Magnetic moments of Li3Cr3NiO8 (R-3m)

The starting structure is Materials Project mp-756615.

Method
VASP relaxed the atoms and the lattice in PBE+U, with PBE PAW potentials (Li_sv, O, Cr_pv, Ni_pv), a 520 eV cutoff, Gaussian smearing of 0.05 eV, U = 3.7 eV on Cr d, U = 6.2 eV on Ni d and 5×5×5 k-points along the computed cell's own vectors. r2SCAN was run once at that geometry, with no U, from the same starting spins. Its potential for Cr has the 3p shell in the core. The spins are collinear and spin–orbit coupling is left out, so no moment has an orbital part. An atom's moment is the part within a sphere round it, so the atoms' moments needn't add up to the cell's. In a test, such moments on V to Ni lay typically 0.2 to 0.4 μB from measured ordered moments. In a test, a search of spin orders like the one below ended with antiparallel spins for three in four known antiferromagnets, and with parallel ones for seven in eight ferromagnets.

Computing times, on virtual CPUs of a shared Intel Xeon server
Method | k-points | Work | Runs | Total CPU time
PBE+U (VASP) | 5×5×5 | 1 cell of 15 atoms, relaxed | 8 | 2.1 h
r2SCAN (VASP) | 5×5×5 | 1 cell of 15 atoms, fixed geometry | 1 | 16 min
A total includes any relaxation, mostly from another method's geometry, and further runs for band edges, spin states, other properties or references, whose cells and meshes can differ.

The PBE+U formation energy is against the pure elements, each relaxed by the same method but with no U on Cr or Ni. It includes the fitted corrections of Wang et al. (2021) that the Materials Project uses: −0.687 eV for each O, −1.999 eV for each Cr and −2.541 eV for each Ni. In a test on known compounds, such values lay typically 0.05 eV per atom from measured enthalpies, and over 0.18 in one case of ten. It doesn't show whether the crystal is stable against other compounds.

Results
Property | Method and value
Net spin moment of the 15-atom cell | PBE+U gives 9.00 μB, r2SCAN gives 9.00 μB
Formation energy | PBE+U gives −2.095 eV/atom
Volume | PBE+U gives 9.59 Å³ per atom

In PBE+U the state given has parallel spins, and a gap at the computed k-points. Its spins started with sizes of 4 μB on Cr and 3 μB on Ni. The crystal was first relaxed from a start with parallel spins, and two other patterns of signs were then tried at that geometry. The first state is the one given. The nearest other had antiparallel spins that don't cancel, with a net moment of 3.00 μB for this cell, and lay within 1 meV per atom of Cr or Ni of it, above or below. So small a difference leaves the true order open. The relaxation kept the symmetry of the atoms and their starting spins. Any distortions of under 0.02 Å were then averaged out. The crystal started in the space group C2 and ended in R-3m.

Structure
The crystal is trigonal (R-3m). Its 15-atom cell in POSCAR format:
Li3Cr3NiO8
1.0
5.0808 -2.9334 0.0022
5.0808 2.9334 0.0022
-3.3893 0 4.8252
Li O Cr Ni
3 8 3 1
Direct
0.5 0 0.5
0.5 0.5 0.5
0 0.5 0.5
0.2419 0.2419 0.2258
0.7581 0.7581 0.7742
0.7306 0.2539 0.215
0.7306 0.7306 0.215
0.2539 0.7306 0.215
0.2694 0.7461 0.785
0.2694 0.2694 0.785
0.7461 0.2694 0.785
0 0.5 0
0 0 0
0.5 0 0
0.5 0.5 0

Spin moments in μB, in the same order of atoms:
PBE+U: 0.00 0.00 0.00 −0.01 −0.01 −0.11 −0.11 −0.11 −0.11 −0.11 −0.11 2.92 2.92 2.92 0.76
r2SCAN: 0.00 0.00 0.00 0.02 0.02 −0.02 −0.02 −0.02 −0.02 −0.02 −0.02 2.84 2.84 2.84 0.35